Tetragonal Ca2RhLiN from first principles

Ca2RhLiN was modelled from Ca2RhAgN (P4/mmm) by replacing Ag by Li.

Method
The geometry is from r2SCAN (our DFT code, 500 eV cutoff) under symmetry constraints. Values from the hybrid HSE06 (our DFT code) follow a separate relaxation.

Computing times, on virtual CPUs of a shared AMD EPYC server
Method | k-points | One run
r2SCAN (our DFT code) | 7×7×9 | 26 s on 1 CPU
r2SCAN+D3(BJ)-ATM (our DFT code) | 7×7×9 | 14 s on 1 CPU
HSE06 (our DFT code) | 6×6×7 | 40 s on 2 CPUs
PBEsol+DMFT (w2dynamics) | 12×10×10 | not given
One run is the wall time to compute the 5-atom cell from scratch, at fixed geometry with those k-points, plus any analysis of its bands, orbitals and charges, which differs between methods. DMFT's k-points and times are for primitive cells, which can have fewer atoms, and one run covers its bands and all the iterations of its loop.

The plasma energy is the unscreened one, from the bands' slopes on the Fermi surface, which was sampled on a fine grid of its own, and not on the k-mesh. It is not the plasmon's energy, which is shifted by transitions between bands. Among metals that have been measured, Drude fits to optical data mostly come within 10% of such values for simple and noble metals. They are up to about 40% lower for transition metals and their compounds, and lower still for strongly correlated ones. The mean over directions is a root mean square, and can be far from the value in any one direction: here the values in the basal plane and along c differ by a factor of up to 2.4. The product ρλ of resistivity and mean free path follows from the Fermi surface alone, which was sampled on a fine grid of its own, and not on the k-mesh. It assumes one mean free path λ for all electrons, and gives neither ρ nor λ by itself. The smaller it is, the less resistivity a thin film's or wire's surfaces add. As a guide to real films it is rough: among metals that have been measured, fits to resistivity against thickness match it for some, and are larger for most, at times tenfold. The mean over directions is a harmonic one, and can be far from the value in any one direction: here the values in the basal plane and along c differ by a factor of up to 5.0. HSE06 tends to make a metal's bands too wide and its moments too large, so a GGA is often nearer to measurement.

Structure
{"space_group": "P4/mmm (No. 123)", "abc_angstrom": [5.025, 5.025, 3.842], "angles": [90, 90, 90], "sites": [["N", "1b", 0, 0, 0.5], ["Ca", "2e", 0, 0.5, 0.5], ["Rh", "1a", 0, 0, 0], ["Li", "1c", 0.5, 0.5, 0]]}

Stability
At 0 K, PBEsol in our DFT code finds an imaginary vibration in a supercell of 80 atoms, which may only come from too few k-points, though PBEsol in the program VASP finds no imaginary vibration at the zone centre.

Properties
Formation energy (eV/atom): r2SCAN gives −0.492, HSE06 gives −0.422
Volume per atom (Å³): r2SCAN gives 19.40, HSE06 gives 19.42
Drude plasma energy (mean over directions), in eV: r2SCAN gives 4.06
Resistivity times mean free path, ρλ (mean over directions), in 10⁻¹⁶ Ω m²: r2SCAN gives 15.4

It has no band gap in r2SCAN. It has none in HSE06 either. Dynamical mean-field theory (PBEsol+DMFT in w2dynamics; U = 4.5 eV and J = 0.67 eV on Rh d; a static U of 6 eV on N p) describes the paramagnet at 600 K. Such results depend on U and J, and some true Mott insulators stay metals. The paramagnet is a Fermi liquid. It has a mass enhancement of 1.0 and no large unscreened d moment.